Computed properties of NiRhAl2 (Imm2)

This crystal was modelled from NiAgAl2 (Imm2; itself made from Ag by substitution) by replacing Ag by Rh.

How was it computed?
VASP relaxed the cell in r2SCAN, with PBE PAW potentials (Al, Ni, Rh_pv), a 500 eV cutoff, Gaussian smearing of 0.1 eV. That geometry also served for RPA@r2SCAN (VASP).

Computing times, on virtual CPUs of a shared Intel Xeon server
Method | k-points | One run
r2SCAN (VASP) | 13×13×13 | not given
r2SCAN (GPAW) | 13×13×13 | 3.4 min on 8 CPUs
r2SCAN+rVV10 (VASP) | 13×13×13 | not given
MS-PBEl (VASP) | 13×13×13 | not given
RPA@r2SCAN (VASP) | n/a | not given
PBEsol+DMFT (w2dynamics) | 14×14×14 | not given
One run is the wall time to compute the 4-atom cell from scratch, at fixed geometry with those k-points, plus any analysis of its bands, orbitals and charges, which differs between methods. The RPA's time for a cell covers about twenty starts of its program, on the primitive cell and several k-meshes, which count as one run. DMFT's k-points and times are for primitive cells, which can have fewer atoms, and one run covers its bands and all the iterations of its loop.

The properties listed below are for a state with no moment on Ni. The RPA's numerical error is about 5 meV per atom in a crystal with a clear gap and 15 in one without, or at times three times that, so it doesn't resolve smaller differences. Its formation energies count from magnetic elements whose own energies can be 0.1 to 0.2 eV per atom off. The Fermi velocity is from interpolated bands, which at times puts it 10 to 20% too low. The density of states is a broadened average over interpolated bands, and can be 20% or more from the value at the Fermi level itself.

Where are the atoms?
The crystal is orthorhombic (Imm2). Its primitive cell in POSCAR format:
NiRhAl2
1.0
-2.8589 0 0
0 0 -4.8066
1.4294 -3.8179 -2.4033
Al Ni Rh
2 1 1
Direct
0.2452 0.4253 0.4905
0.7548 0.9158 0.5095
0.5 0.8326 0
0 0.3263 0

What does the calculation predict?
Formation energy (eV/atom): r2SCAN gives −0.660, RPA@r2SCAN gives −0.599
Volume per atom (Å³): r2SCAN gives 13.12
Density of states at E_F (states/eV per atom): r2SCAN gives 0.53
Mean Fermi velocity (10⁵ m/s): r2SCAN gives 4.5

It has no band gap in r2SCAN, and the states at the Fermi level are mainly Ni d and Rh d. The machine-learned potential SevenNet-0 has no result, as it relaxes the parent to another structure. Dynamical mean-field theory (PBEsol+DMFT in w2dynamics; U = 8.5 eV and J = 0.93 eV on Ni d; U = 4.5 eV and J = 0.67 eV on Rh d) describes the paramagnet at 600 K. Such results depend on U and J. The paramagnet is a Fermi liquid. It has a mass enhancement of 1.2 and no large unscreened d moment.